Relaxed structures: BaPd6Sb4

In BaPd6Sb4, one Sb atom in 12 (9-fold site) was replaced by Sn or Bi. All runs used one cell of 33 atoms, in which the atoms and the lattice relaxed.

BaPd6Sb4 (P-6m2), relaxed in r2SCAN+rVV10:
{"group": "P-6m2", "cell": {"a": 7.666, "c": 4.332}, "sites": [["Ba", "1a", 0, 0, 0], ["Pd", "3j", 0.0806, 0.5403, 0], ["Pd", "3k", 0.4147, 0.2074, 0.5], ["Sb", "1e", "2/3", "1/3", 0], ["Sb", "3k", 0.1932, 0.3864, 0.5]]}

Sn substituting for Sb (9-fold site) in BaPd6Sb4 (P-6m2), 1 in 12, relaxed in r2SCAN:
{"group": "R32", "cell": {"a": 13.354, "c": 13.028}, "sites": [["Ba", "9d", 0, 0.3331, 0], ["Pd", "9d", 0, 0.7918, 0], ["Pd", "9e", 0, 0.1264, 0.5], ["Pd", "18f", 0.0003, 0.1261, 0.8333], ["Pd", "18f", 0.001, 0.794, 0.3336], ["Sb", "6c", 0, 0, 0.3332], ["Sb", "9e", 0, 0.5271, 0.5], ["Sb", "18f", 0.0007, 0.5269, 0.8331], ["Sn", "3a", 0, 0, 0]]}

Sn substituting for Sb (9-fold site) in BaPd6Sb4 (P-6m2), 1 in 12, relaxed in PBEsol:
{"group": "R32", "cell": {"a": 13.22, "c": 12.897}, "sites": [["Ba", "9d", 0, 0.333, 0], ["Pd", "9d", 0, 0.7921, 0], ["Pd", "9e", 0, 0.1264, 0.5], ["Pd", "18f", 0.0003, 0.1263, 0.8329], ["Pd", "18f", 0.0009, 0.7947, 0.3337], ["Sb", "6c", 0, 0, 0.3333], ["Sb", "9e", 0, 0.5266, 0.5], ["Sb", "18f", 0.0006, 0.5264, 0.8331], ["Sn", "3a", 0, 0, 0]]}

Sn substituting for Sb (9-fold site) in BaPd6Sb4 (P-6m2), 1 in 12, relaxed in r2SCAN+rVV10:
{"group": "R32", "cell": {"a": 13.289, "c": 12.955}, "sites": [["Ba", "9d", 0, 0.3331, 0], ["Pd", "9d", 0, 0.7921, 0], ["Pd", "9e", 0, 0.1264, 0.5], ["Pd", "18f", 0.0002, 0.1261, 0.8333], ["Pd", "18f", 0.0009, 0.7942, 0.3336], ["Sb", "6c", 0, 0, 0.3332], ["Sb", "9e", 0, 0.5269, 0.5], ["Sb", "18f", 0.0007, 0.5268, 0.8331], ["Sn", "3a", 0, 0, 0]]}

Sn substituting for Sb (9-fold site) in BaPd6Sb4 (P-6m2), 1 in 12, relaxed in HSE06:
{"group": "R32", "cell": {"a": 13.32, "c": 12.939}, "sites": [["Ba", "9d", 0, 0.333, 0], ["Pd", "9d", 0, 0.7909, 0], ["Pd", "9e", 0, 0.1266, 0.5], ["Pd", "18f", 0.0004, 0.1264, 0.8326], ["Pd", "18f", 0.0013, 0.7943, 0.3338], ["Sb", "6c", 0, 0, 0.3335], ["Sb", "9e", 0, 0.5274, 0.5], ["Sb", "18f", 0.0009, 0.5271, 0.8332], ["Sn", "3a", 0, 0, 0]]}

Bi substituting for Sb (9-fold site) in BaPd6Sb4 (P-6m2), 1 in 12, relaxed in r2SCAN:
{"group": "R32", "cell": {"a": 13.385, "c": 13.117}, "sites": [["Ba", "9d", 0, 0.3296, 0], ["Bi", "3a", 0, 0, 0], ["Pd", "9d", 0, 0.7812, 0], ["Pd", "9e", 0, 0.1286, 0.5], ["Pd", "18f", 0.0032, 0.1284, 0.823], ["Pd", "18f", 0.0049, 0.7985, 0.3364], ["Sb", "6c", 0, 0, 0.3377], ["Sb", "9e", 0, 0.5292, 0.5], ["Sb", "18f", 0.0031, 0.5269, 0.8345]]}

Bi substituting for Sb (9-fold site) in BaPd6Sb4 (P-6m2), 1 in 12, relaxed in PBEsol:
{"group": "R32", "cell": {"a": 13.241, "c": 12.99}, "sites": [["Ba", "9d", 0, 0.3304, 0], ["Bi", "3a", 0, 0, 0], ["Pd", "9d", 0, 0.784, 0], ["Pd", "9e", 0, 0.1279, 0.5], ["Pd", "18f", 0.0022, 0.1281, 0.8242], ["Pd", "18f", 0.0035, 0.7975, 0.3356], ["Sb", "6c", 0, 0, 0.3371], ["Sb", "9e", 0, 0.5281, 0.5], ["Sb", "18f", 0.002, 0.5264, 0.8341]]}

Bi substituting for Sb (9-fold site) in BaPd6Sb4 (P-6m2), 1 in 12, relaxed in r2SCAN+rVV10:
{"group": "R32", "cell": {"a": 13.316, "c": 13.041}, "sites": [["Ba", "9d", 0, 0.3299, 0], ["Bi", "3a", 0, 0, 0], ["Pd", "9d", 0, 0.7829, 0], ["Pd", "9e", 0, 0.1284, 0.5], ["Pd", "18f", 0.0029, 0.1282, 0.8237], ["Pd", "18f", 0.004, 0.7978, 0.3362], ["Sb", "6c", 0, 0, 0.3375], ["Sb", "9e", 0, 0.5289, 0.5], ["Sb", "18f", 0.0027, 0.5267, 0.8344]]}

Bi substituting for Sb (9-fold site) in BaPd6Sb4 (P-6m2), 1 in 12, relaxed in HSE06:
{"group": "R32", "cell": {"a": 13.348, "c": 13.02}, "sites": [["Ba", "9d", 0, 0.3297, 0], ["Bi", "3a", 0, 0, 0], ["Pd", "9d", 0, 0.7818, 0], ["Pd", "9e", 0, 0.1287, 0.5], ["Pd", "18f", 0.0035, 0.1286, 0.8234], ["Pd", "18f", 0.0045, 0.7981, 0.3368], ["Sb", "6c", 0, 0, 0.3375], ["Sb", "9e", 0, 0.5296, 0.5], ["Sb", "18f", 0.0034, 0.5272, 0.8347]]}
